Computed properties of Be2Fe2CoNiSi2 (P-4m2)

This crystal was modelled from BeFeCoSi (F-43m; itself made from BeVCo2 by substitution) by making a 1 + 1 superlattice of Co and Ni (001) planes.

How was it computed?
VASP relaxed the cell in PBEsol, with PBE PAW potentials (Be, Si, Fe, Co, Ni), a 450 eV cutoff, Gaussian smearing of 0.1 eV. That geometry also served for rSCAN (GPAW). A copy was also relaxed with the machine-learned potential SevenNet-0.

Computing times, on virtual CPUs of a shared server
Method | k-points | One run
PBEsol (VASP) | 10×10×7 | not given
rSCAN (GPAW) | 10×10×7 | 3.6 min on 6 CPUs
SevenNet-0 | n/a | under 1 s on 1 CPU
One run is the wall time to compute the 8-atom cell from scratch, at fixed geometry with those k-points, plus any analysis of its bands, orbitals and charges, which differs between methods.

The density of states is a broadened average over interpolated bands, and can be 20% or more from the value at the Fermi level itself. The properties listed below are for a state with no moment on Co, Fe or Ni.

Where are the atoms?
data_Be2Fe2CoNiSi2
_symmetry_space_group_name_H-M 'P-4m2'
_symmetry_Int_Tables_number 115
_cell_length_a 3.766
_cell_length_b 3.766
_cell_length_c 5.335
_cell_angle_alpha 90
_cell_angle_beta 90
_cell_angle_gamma 90
loop_
_atom_site_label
_atom_site_fract_x
_atom_site_fract_y
_atom_site_fract_z
Be1 0.5 0 0.2563
Si1 0 0.5 0.2563
Fe1 0 0 0
Fe2 0.5 0.5 0.5
Ni1 0.5 0.5 0
Co1 0 0 0.5

What does the calculation predict?
Property | Method and value
Formation energy (eV/atom) | PBEsol gives −0.603, SevenNet-0 gives −0.499
Volume per atom (Å³) | PBEsol gives 9.46, SevenNet-0 gives 9.78
Bulk modulus (GPa) | SevenNet-0 gives 195
Density of states within 0.4 eV of E_F (states/eV per atom) | PBEsol gives 0.35, rSCAN gives 0.26

It has no band gap in PBEsol, and the states at the Fermi level are mainly Fe d.

What is known of its stability?
At 0 K, SevenNet-0 finds no imaginary vibration in a supercell of 64 atoms.